Relaxed structures: PuSi

The amount of Ge in PuSi was varied, by putting it in place of one Si atom in cells of 32, 16 and 8 atoms. In each cell the atoms and the lattice relaxed.

Ge substituting for Si in PuSi (Pnma), 6.25% Ge, spin-polarized, relaxed in PBEsol:
32
Lattice="0.0017 7.6303 5.6197 0.0017 -7.6303 5.6197 7.8485 0 5.6221" pbc="T T T"
Pu 2.512 -0.979 3.406
Si 0.252 -2.858 3.5
Si 0.263 0.954 3.508
Ge 4.204 0.954 4.878
Pu 1.398 -6.677 6.228
Pu 1.399 -2.866 6.226
Pu 1.407 0.954 6.241
Pu 1.399 4.773 6.226
Si 3.665 -4.769 6.308
Si 3.669 -0.978 6.325
Si 3.669 2.885 6.325
Pu 5.329 -2.87 7.828
Si 7.591 -0.95 7.752
Pu 5.324 0.954 7.835
Si 7.591 2.857 7.752
Pu 5.329 4.777 7.828
Pu 2.514 -4.744 9.026
Pu 2.519 -0.95 9.036
Pu 2.519 2.857 9.036
Si 0.254 -2.865 9.119
Si 0.244 0.954 9.128
Si 4.179 -2.856 10.55
Si 4.171 0.954 10.548
Si 4.179 4.764 10.55
Pu 6.468 -4.739 10.649
Pu 6.447 -0.947 10.64
Pu 6.447 2.854 10.64
Pu 6.468 6.646 10.649
Si 3.667 -0.954 11.928
Si 7.601 -0.955 13.367
Pu 5.354 0.954 13.388
Si 7.601 2.863 13.367

Ge substituting for Si in PuSi (Pnma), 12.5% Ge, spin-polarized, relaxed in PBEsol:
16
Lattice="0.0025 3.8269 5.6302 0.0025 -3.8269 5.6302 7.8423 0 0.0035" pbc="T T T"
Si 7.586 -0.957 2.146
Pu 5.351 0.957 2.16
Pu 2.509 -0.98 3.411
Si 0.255 0.957 3.519
Si 4.171 -2.87 4.943
Ge 4.199 0.957 4.886
Pu 6.466 -0.981 5.044
Pu 6.466 2.894 5.044
Pu 1.394 -2.87 6.243
Si 3.66 -0.974 6.331
Pu 1.394 0.957 6.251
Si 3.66 2.888 6.331
Si 7.589 -0.957 7.776
Pu 5.317 0.957 7.85
Pu 2.512 -0.934 9.041
Si 0.252 0.957 9.136

Ge substituting for Si in PuSi (Pnma), 12.5% Ge, spin-polarized, relaxed in r2SCAN:
16
Lattice="-0.0025 3.8545 5.8064 -0.0025 -3.8545 5.8064 8.0728 0 -0.0034" pbc="T T T"
Si 7.816 -0.962 2.214
Pu 5.486 0.964 2.265
Pu 2.59 -0.98 3.512
Si 0.255 0.964 3.595
Si 4.287 -2.891 5.122
Ge 4.306 0.964 5.085
Pu 6.652 -0.98 5.189
Pu 6.652 2.908 5.189
Pu 1.424 -2.891 6.422
Pu 1.423 0.964 6.427
Si 3.77 -0.987 6.511
Si 3.77 2.914 6.511
Si 7.814 -0.965 8.021
Pu 5.464 0.964 8.1
Pu 2.587 -0.947 9.319
Si 0.246 0.964 9.392

Ge substituting for Si in PuSi (Pnma), 25% Ge, spin-polarized, relaxed in PBEsol (doubtful):
8
Lattice="0 3.8359 0 0.0052 0 5.5844 7.9565 0 0.0073" pbc="T T T"
Pu 1.44 0.959 0.633
Si 3.721 2.877 0.733
Pu 5.462 0.959 2.142
Si 7.712 2.877 2.124
Pu 2.492 2.877 3.399
Si 0.239 0.959 3.501
Ge 4.237 0.959 4.836
Pu 6.544 2.877 4.999

Ge substituting for Si in PuSi (Pnma), 25% Ge, spin-polarized, relaxed in r2SCAN:
8
Lattice="0 3.8661 0 -0.0019 0 5.8189 8.0959 0 -0.0026" pbc="T T T"
Pu 1.425 0.967 0.621
Si 3.776 2.9 0.728
Si 7.84 2.9 2.221
Pu 5.501 0.967 2.277
Pu 2.583 2.9 3.52
Si 0.25 0.967 3.595
Ge 4.316 0.967 5.103
Pu 6.685 2.9 5.2

Ge substituting for Si in PuSi (Pnma), 25% Ge, spin-polarized, relaxed in HSE06:
8
Lattice="0 3.8716 0 0.0016 0 5.856 8.0977 0 0.0024" pbc="T T T"
Pu 1.43 0.968 0.632
Si 3.778 2.904 0.742
Si 7.843 2.904 2.234
Pu 5.504 0.968 2.288
Si 0.252 0.968 3.622
Pu 2.584 2.904 3.551
Ge 4.319 0.968 5.132
Pu 6.686 2.904 5.232
